Relaxed structures: CdZnSeTe

Biaxial strain was applied to CdZnSeTe in the (11-20) plane. Positive strain is tensile. Indices refer to the conventional cell of the ordered crystal (P3m1). The atoms and the rest of the lattice relaxed, so that the only stress is the imposed one.

CdZnSeTe (P3m1), +0.75% biaxial strain in the (11-20) plane, relaxed in PBE (GPAW):
{"group": "Cm", "cell": {"a": 7.61, "b": 4.334, "c": 7.204, "beta": 90.0}, "sites": [["Cd", "2a", 0.4998, 0.5, 0.5099], ["Se", "2a", 0.3313, 0, 0.6397], ["Te", "2a", 0.0019, 0, 0.1126], ["Zn", "2a", 0.3337, 0, 0.9862]]}

CdZnSeTe (P3m1), +1.5% biaxial strain in the (11-20) plane, relaxed in PBE (GPAW):
{"group": "Cm", "cell": {"a": 7.667, "b": 4.308, "c": 7.257, "beta": 90.0}, "sites": [["Cd", "2a", 0.4997, 0.5, 0.5094], ["Se", "2a", 0.3295, 0, 0.6403], ["Te", "2a", 0.0035, 0, 0.113], ["Zn", "2a", 0.3339, 0, 0.9856]]}

CdZnSeTe (P3m1), +2.25% biaxial strain in the (11-20) plane, relaxed in PBE (GPAW):
{"group": "Cm", "cell": {"a": 7.724, "b": 4.284, "c": 7.311, "beta": 90.0}, "sites": [["Cd", "2a", 0.4996, 0.5, 0.509], ["Se", "2a", 0.328, 0, 0.6408], ["Te", "2a", 0.0049, 0, 0.1133], ["Zn", "2a", 0.3341, 0, 0.9851]]}

CdZnSeTe (P3m1), +2.25% biaxial strain in the (11-20) plane, other dimensions held, relaxed in PBE (GPAW):
{"group": "Cm", "cell": {"a": 7.724, "b": 4.361, "c": 7.311, "beta": 90.0}, "sites": [["Cd", "2a", 0.4997, 0.5, 0.5102], ["Se", "2a", 0.3303, 0, 0.64], ["Te", "2a", 0.0028, 0, 0.1126], ["Zn", "2a", 0.3339, 0, 0.9855]]}
